Relaxed structures from a DFT study of interstitial P in InN (P63mc)

They can include metastable forms and reference structures, such as a clean host or a free molecule. Learned potentials proposed many of the starting structures, and made any amorphous part.

A periodic cell (In36N36P, charge +3), relaxed in DD-RSH-CAM:
73
Lattice="10.6423 0 0 5.3212 9.2165 0 0 0 11.4437" pbc="T T T"
In 14.261 8.231 0.033
In 3.541 2.043 0.146
P 0.679 0.394 1.294
N 7.183 2.059 2.139
N 8.898 5.133 2.14
N 12.421 5.076 2.142
N 5.379 5.186 2.139
N 10.611 8.212 2.142
N 14.114 8.145 2.207
N 10.887 1.721 2.274
N 3.662 2.11 2.304
N 6.934 8.564 2.267
In 7.114 4.104 2.825
In 10.679 4.057 2.792
In 12.346 7.123 2.833
In 8.857 7.215 2.789
In 5.427 1.029 2.853
In 8.859 0.962 2.891
In 3.609 4.18 2.853
In 5.266 7.186 2.89
In 2.1 1.207 3.393
N 5.355 1.018 5.008
N 8.875 1.02 5.049
N 3.561 4.128 5.01
N 7.098 4.095 4.979
N 10.656 4.062 4.97
N 12.377 7.146 4.989
N 5.321 7.171 5.049
N 8.845 7.196 4.966
N 1.823 1.05 5.504
In 8.87 5.12 5.609
In 7.1 2.067 5.697
In 5.342 5.112 5.697
In 12.428 5.122 5.692
In 10.649 8.202 5.691
In 14.142 8.164 5.661
In 10.552 2.095 5.773
In 3.749 2.164 5.804
In 7.09 8.088 5.773
N 7.041 2.06 7.849
N 5.309 5.06 7.848
N 8.848 5.106 7.775
N 14.148 8.164 7.801
N 3.602 2.078 7.94
N 12.451 5.13 7.857
N 10.669 8.212 7.856
In 1.803 1.037 8.009
N 10.599 2.065 8.088
N 7.09 8.14 8.082
In 8.735 0.951 8.476
In 10.645 4.22 8.481
In 5.196 7.083 8.476
In 8.978 7.106 8.483
In 5.324 1.013 8.632
In 3.543 4.101 8.632
In 7.095 4.093 8.551
In 12.416 7.166 8.585
N 8.776 1.003 10.631
N 5.258 7.093 10.629
In 10.541 2.118 10.733
N 7.106 4.099 10.72
N 10.657 4.188 10.664
N 8.953 7.134 10.665
In 7.103 8.066 10.743
N 5.27 1.038 10.793
N 3.535 4.042 10.793
N 12.464 7.194 10.752
N 1.618 0.936 11.414
In 7.08 2.059 11.415
In 5.325 5.097 11.415
In 8.862 5.115 11.416
In 12.444 5.148 11.425
In 10.681 8.201 11.425

A periodic cell (In36N36P, net moment 1 μB), relaxed in DD-RSH-CAM:
73
Lattice="10.6423 0 0 5.3212 9.2165 0 0 0 11.4437" pbc="T T T"
In 3.462 2.036 0.02
In 5.285 5.124 0.023
In 12.356 5.082 0.018
In 10.635 8.191 0.007
In 14.18 8.223 0.011
N 11.257 2.897 1.396
N 6.989 2.076 2.133
N 8.838 5.078 2.133
N 3.58 2.017 2.188
N 5.289 5.119 2.185
N 12.472 5.233 2.187
N 7.153 8.051 2.162
N 10.635 8.184 2.181
N 14.17 8.178 2.182
P 10.751 1.699 2.352
In 3.515 4.074 2.845
In 8.902 7.087 2.842
In 5.313 1.011 2.869
In 7.059 4.097 2.851
In 10.671 4.346 2.891
In 5.312 7.17 2.865
In 12.421 7.205 2.881
In 8.542 0.925 2.976
In 2.15 0.733 3.104
N 5.334 1.008 5.041
N 3.556 4.077 5.016
N 7.078 4.081 5.019
N 10.659 4.099 5.041
N 8.889 7.144 5.013
N 5.317 7.156 5.039
N 12.414 7.178 5.045
N 8.819 0.986 5.118
N 1.875 0.938 5.229
In 10.663 2.005 5.633
In 5.311 5.11 5.725
In 8.846 5.103 5.692
In 12.453 5.131 5.7
In 10.641 8.182 5.739
In 3.607 2.066 5.784
In 7.068 2.058 5.769
In 7.107 8.089 5.789
In 14.188 8.153 5.768
N 10.629 2.04 7.843
N 8.805 5.136 7.836
N 12.449 5.141 7.846
N 3.566 2.061 7.924
N 7.053 2.052 7.92
N 5.294 5.111 7.899
N 7.08 8.129 7.927
N 10.63 8.182 7.908
N 14.177 8.163 7.921
In 10.628 4.153 8.381
In 1.789 0.989 8.471
In 8.834 1.008 8.511
In 5.301 1.007 8.626
In 3.529 4.096 8.617
In 7.067 4.102 8.589
In 5.299 7.145 8.621
In 8.866 7.151 8.609
In 12.4 7.155 8.617
N 10.605 4.261 10.491
N 1.766 0.997 10.63
N 8.833 1.043 10.691
N 5.277 1.028 10.784
N 3.511 4.089 10.788
N 7.064 4.111 10.756
N 5.298 7.173 10.786
N 8.852 7.183 10.768
N 12.415 7.169 10.781
In 10.633 2.166 10.95
In 7.063 2.058 11.412
In 8.86 5.12 11.395
In 7.073 8.212 11.438

A periodic cell (In36N36P, charge +4, net moment 1 μB), relaxed in DD-RSH-CAM:
73
Lattice="10.6423 0 0 5.3212 9.2165 0 0 0 11.4437" pbc="T T T"
In 3.563 2.057 0.137
P 0.815 0.471 1.349
N 7.181 2.061 2.137
N 8.894 5.13 2.136
N 12.43 5.087 2.139
N 5.38 5.182 2.137
N 10.625 8.214 2.138
N 14.155 8.168 2.166
N 10.901 1.723 2.258
N 3.645 2.101 2.292
N 6.942 8.576 2.253
In 7.112 4.103 2.831
In 10.68 4.109 2.809
In 12.376 7.141 2.821
In 8.905 7.188 2.808
In 5.428 1.031 2.852
In 8.848 0.966 2.89
In 3.61 4.18 2.854
In 5.263 7.175 2.889
In 2.135 1.227 3.46
N 5.348 1.021 5.004
N 8.876 1.022 5.041
N 3.561 4.121 5.006
N 7.095 4.094 4.982
N 10.656 4.062 4.973
N 5.324 7.172 5.04
N 8.845 7.197 4.97
N 12.39 7.152 4.973
N 1.817 1.048 5.528
In 8.863 5.117 5.616
In 7.099 2.066 5.697
In 5.341 5.112 5.699
In 12.434 5.127 5.685
In 10.656 8.204 5.684
In 14.148 8.167 5.665
In 10.54 2.098 5.788
In 3.765 2.174 5.832
In 7.087 8.076 5.787
N 8.844 5.103 7.775
N 12.447 5.125 7.846
N 10.664 8.212 7.844
N 14.141 8.16 7.804
N 7.038 2.055 7.852
N 5.303 5.062 7.853
In 1.799 1.034 8.017
N 3.597 2.075 7.957
N 10.593 2.061 8.106
N 7.083 8.137 8.101
In 8.726 0.943 8.479
In 7.09 4.09 8.548
In 10.643 4.224 8.475
In 5.184 7.081 8.48
In 8.981 7.102 8.475
In 5.324 1.007 8.629
In 3.537 4.104 8.63
In 12.403 7.159 8.565
N 8.779 0.984 10.648
N 5.244 7.107 10.649
In 10.517 2.128 10.709
N 7.099 4.096 10.718
N 10.649 4.187 10.66
N 8.95 7.127 10.661
N 12.429 7.174 10.734
In 7.102 8.041 10.718
N 5.266 1.031 10.793
N 3.528 4.044 10.793
N 1.585 0.915 11.399
In 7.078 2.058 11.416
In 5.323 5.098 11.417
In 8.855 5.11 11.41
In 12.431 5.136 11.422
In 10.664 8.196 11.421
In 14.196 8.194 11.435
